Computed properties of Cs2SnCdI6 (P4/m)

Cs2SnCdI6 was modelled from Cs2SnGeI6 (P4/m; itself made from CsSnI3 by substitution) by replacing Ge by Cd.

Method
The geometry is from PBE (GPAW, 550 eV cutoff) under symmetry constraints. Single-point runs followed with the hybrid HSE06@PBE (GPAW). Values from the machine-learned potential PET-OMat-S follow a separate relaxation.

Computing times, on virtual CPUs of a shared server
Method | k-points | One run
PBE (GPAW) | 3×3×4 | 3.6 min on 2 CPUs
HSE06@PBE (GPAW) | 2×2×2 | 84 s on 4 CPUs
PET-OMat-S | n/a | under 1 s on 1 CPU
One run is the wall time to compute the 10-atom cell from scratch, at fixed geometry with those k-points, plus any analysis of its bands, orbitals and charges, which differs between methods.

Spin-orbit coupling is left out of the properties listed below, though the crystal holds I. The formation energy's elemental references include the I2 molecule.

Structure
The crystal is tetragonal (P4/m). Its primitive cell in POSCAR format:
Cs2SnCdI6
1.0
0 8.5245 0
0 0 8.5245
6.353 0 0
Cd Sn I Cs
1 1 6 2
Direct
0 0 0.5
0.5 0.5 0.5
0.8097 0.7047 0.5
0.7047 0.1903 0.5
0.5 0.5 0
0 0 0
0.1903 0.2953 0.5
0.2953 0.8097 0.5
0 0.5 0
0.5 0 0

Cs has 8 I at 3.97 to 4.26 Å; Cd has 6 I at 2.99 to 3.18 Å; Sn has 6 I at 3.16 to 3.18 Å.

Properties
Property | Method and value
Band gap (eV) | PBE gives 0.72, HSE06@PBE gives 1.16
Formation energy (eV/atom) | PBE gives −1.086, PET-OMat-S gives −1.080
Volume per atom (Å³) | PBE gives 46.17, PET-OMat-S gives 46.25
Harmonic-mean electron mass (m_e) | PBE gives 0.357
Harmonic-mean hole mass (m_e) | PBE gives 0.31

In PBE the gap is indirect; the valence edge is mainly I p and Sn s; the conduction edge is mainly Cd s, I p and Sn p.

Stability
At 0 K, PET-OMat-S finds it unstable, with imaginary vibration at the zone centre (down to 46i cm⁻¹).